Relaxed structures: BaCoSi2

Films of BaCoSi2 with (100) faces were cut to different thicknesses. Each has the bulk's composition, and bare surfaces. Indices refer to the conventional cell of the ordered crystal (Pmmn). The in-plane lattice was held at the bulk's, and all atoms relaxed.

BaCoSi2 (Pmmn), relaxed in r2SCAN+rVV10:
{"group": "Pmmn", "origin": 2, "cell": {"a": 3.864, "b": 6.432, "c": 6.434}, "sites": [["Ba", "2a", 0.25, 0.25, 0.1086], ["Co", "2b", 0.25, 0.75, 0.4197], ["Si", "4e", 0.25, 0.0544, 0.6133]]}

The (100) surface of BaCoSi2 (Pmmn), 3.9 Å film, relaxed in r2SCAN:
8
Lattice="6.4524 0 0 0 6.4703 0 0 0 14.9336" pbc="T T F"
Ba 0 5.614 6.022
Co 3.226 3.096 6.583
Si 1.172 2.309 6.753
Si 5.281 2.309 6.753
Si 2.054 4.161 8.181
Si 4.398 4.161 8.181
Co 0 3.374 8.35
Ba 3.226 0.856 8.911

The (100) surface of BaCoSi2 (Pmmn), 3.9 Å film, relaxed in PBEsol:
8
Lattice="6.3929 0 0 0 6.3669 0 0 0 14.9336" pbc="T T F"
Ba 0 5.49 6.042
Co 3.196 3.074 6.572
Si 1.169 2.246 6.743
Si 5.224 2.246 6.743
Si 2.028 4.121 8.19
Si 4.365 4.121 8.19
Co 0 3.293 8.362
Ba 3.196 0.877 8.892

The (100) surface of BaCoSi2 (Pmmn), 3.9 Å film, relaxed in r2SCAN+rVV10:
8
Lattice="6.4327 0 0 0 6.4324 0 0 0 14.9336" pbc="T T F"
Ba 0 5.575 6.017
Co 3.216 3.114 6.563
Si 1.174 2.298 6.747
Si 5.258 2.298 6.747
Si 2.042 4.134 8.187
Si 4.391 4.134 8.187
Co 0 3.319 8.371
Ba 3.216 0.857 8.917

The (100) surface of BaCoSi2 (Pmmn), 5.8 Å film, relaxed in r2SCAN:
12
Lattice="6.4524 0 0 0 6.4703 0 0 0 16.8673" pbc="T T F"
Ba 0 5.731 6.094
Si 1.222 2.614 6.496
Si 5.23 2.614 6.496
Co 3.226 3.661 6.629
Ba 3.226 0.699 8.434
Co 0 2.536 8.434
Si 1.897 3.968 8.434
Si 4.555 3.968 8.434
Co 3.226 3.661 10.238
Si 1.222 2.614 10.371
Si 5.23 2.614 10.371
Ba 0 5.731 10.774

The (100) surface of BaCoSi2 (Pmmn), 5.8 Å film, relaxed in PBEsol:
12
Lattice="6.3929 0 0 0 6.3669 0 0 0 16.8673" pbc="T T F"
Ba 0 5.635 6.128
Si 1.22 2.553 6.49
Si 5.173 2.553 6.49
Co 3.196 3.636 6.633
Ba 3.196 0.697 8.434
Co 0 2.47 8.434
Si 1.86 3.922 8.434
Si 4.533 3.922 8.434
Co 3.196 3.636 10.235
Si 1.22 2.553 10.378
Si 5.173 2.553 10.378
Ba 0 5.635 10.739

The (100) surface of BaCoSi2 (Pmmn), 5.8 Å film, relaxed in r2SCAN+rVV10:
12
Lattice="6.4327 0 0 0 6.4324 0 0 0 16.8673" pbc="T T F"
Ba 0 5.706 6.093
Si 1.221 2.592 6.496
Si 5.212 2.592 6.496
Co 3.216 3.653 6.631
Ba 3.216 0.686 8.434
Co 0 2.511 8.434
Si 1.887 3.946 8.434
Si 4.545 3.946 8.434
Co 3.216 3.653 10.236
Si 1.221 2.592 10.372
Si 5.212 2.592 10.372
Ba 0 5.706 10.774

The (100) surface of BaCoSi2 (Pmmn), 7.7 Å film, relaxed in r2SCAN:
16
Lattice="6.4524 0 0 0 6.4703 0 0 0 18.8009" pbc="T T F"
Ba 0 5.495 5.999
Si 1.196 2.398 6.539
Si 5.256 2.398 6.539
Co 3.226 3.359 6.575
Si 1.944 3.867 8.365
Si 4.509 3.867 8.365
Ba 3.226 0.595 8.451
Co 0 2.542 8.525
Co 3.226 3.928 10.276
Ba 0 5.876 10.35
Si 1.283 2.603 10.436
Si 5.17 2.603 10.436
Co 0 3.112 12.226
Si 2.03 4.072 12.262
Si 4.422 4.072 12.262
Ba 3.226 0.975 12.802

The (100) surface of BaCoSi2 (Pmmn), 7.7 Å film, relaxed in PBEsol:
16
Lattice="6.3929 0 0 0 6.3669 0 0 0 18.8009" pbc="T T F"
Ba 0 5.42 6.052
Si 1.196 2.351 6.535
Si 5.197 2.351 6.535
Co 3.196 3.359 6.575
Si 1.911 3.833 8.372
Si 4.482 3.833 8.372
Ba 3.196 0.598 8.451
Co 0 2.477 8.524
Co 3.196 3.89 10.277
Si 1.285 2.534 10.429
Si 5.108 2.534 10.429
Ba 0 5.769 10.35
Co 0 3.008 12.226
Si 2.001 4.016 12.266
Si 4.392 4.016 12.266
Ba 3.196 0.947 12.749

The (100) surface of BaCoSi2 (Pmmn), 7.7 Å film, relaxed in r2SCAN+rVV10:
16
Lattice="6.4327 0 0 0 6.4324 0 0 0 18.8009" pbc="T T F"
Ba 0 5.464 6.002
Si 1.195 2.367 6.545
Si 5.237 2.367 6.545
Co 3.216 3.339 6.576
Si 1.935 3.845 8.363
Si 4.498 3.845 8.363
Ba 3.216 0.584 8.471
Co 0 2.515 8.528
Co 3.216 3.917 10.273
Ba 0 5.849 10.33
Si 1.282 2.587 10.437
Si 5.151 2.587 10.437
Co 0 3.093 12.225
Si 2.021 4.066 12.256
Si 4.412 4.066 12.256
Ba 3.216 0.968 12.799

The (100) surface of BaCoSi2 (Pmmn), 9.7 Å film, relaxed in r2SCAN:
20
Lattice="6.4524 0 0 0 6.4703 0 0 0 20.7346" pbc="T T F"
Ba 0 5.663 6.028
Si 1.204 2.585 6.498
Si 5.248 2.585 6.498
Co 3.226 3.553 6.575
Ba 3.226 0.709 8.331
Si 1.954 3.979 8.395
Si 4.499 3.979 8.395
Co 0 2.679 8.461
Si 1.259 2.567 10.367
Si 5.193 2.567 10.367
Co 3.226 3.867 10.367
Ba 0 5.823 10.367
Co 0 2.679 12.274
Si 1.954 3.979 12.34
Si 4.499 3.979 12.34
Ba 3.226 0.709 12.404
Si 1.204 2.585 14.236
Si 5.248 2.585 14.236
Co 3.226 3.553 14.159
Ba 0 5.663 14.706

The (100) surface of BaCoSi2 (Pmmn), 9.7 Å film, relaxed in PBEsol:
20
Lattice="6.3929 0 0 0 6.3669 0 0 0 20.7346" pbc="T T F"
Ba 0 5.574 6.097
Si 1.204 2.521 6.5
Si 5.189 2.521 6.5
Co 3.196 3.538 6.583
Ba 3.196 0.704 8.349
Si 1.92 3.938 8.405
Si 4.473 3.938 8.405
Co 0 2.6 8.465
Si 1.26 2.506 10.367
Si 5.133 2.506 10.367
Co 3.196 3.818 10.367
Ba 0 5.734 10.367
Co 0 2.6 12.27
Si 1.92 3.938 12.33
Si 4.473 3.938 12.33
Ba 3.196 0.704 12.386
Si 1.204 2.521 14.235
Si 5.189 2.521 14.235
Co 3.196 3.538 14.152
Ba 0 5.574 14.638

The (100) surface of BaCoSi2 (Pmmn), 9.7 Å film, relaxed in r2SCAN+rVV10:
20
Lattice="6.4327 0 0 0 6.4324 0 0 0 20.7346" pbc="T T F"
Ba 0 5.642 6.041
Si 1.204 2.564 6.503
Si 5.229 2.564 6.503
Co 3.216 3.545 6.579
Ba 3.216 0.699 8.346
Si 1.944 3.959 8.399
Si 4.489 3.959 8.399
Co 0 2.65 8.463
Si 1.259 2.547 10.367
Si 5.174 2.547 10.367
Co 3.216 3.849 10.367
Ba 0 5.796 10.367
Co 0 2.65 12.272
Si 1.944 3.959 12.335
Si 4.489 3.959 12.335
Ba 3.216 0.699 12.388
Si 1.204 2.564 14.232
Si 5.229 2.564 14.232
Co 3.216 3.545 14.156
Ba 0 5.642 14.694
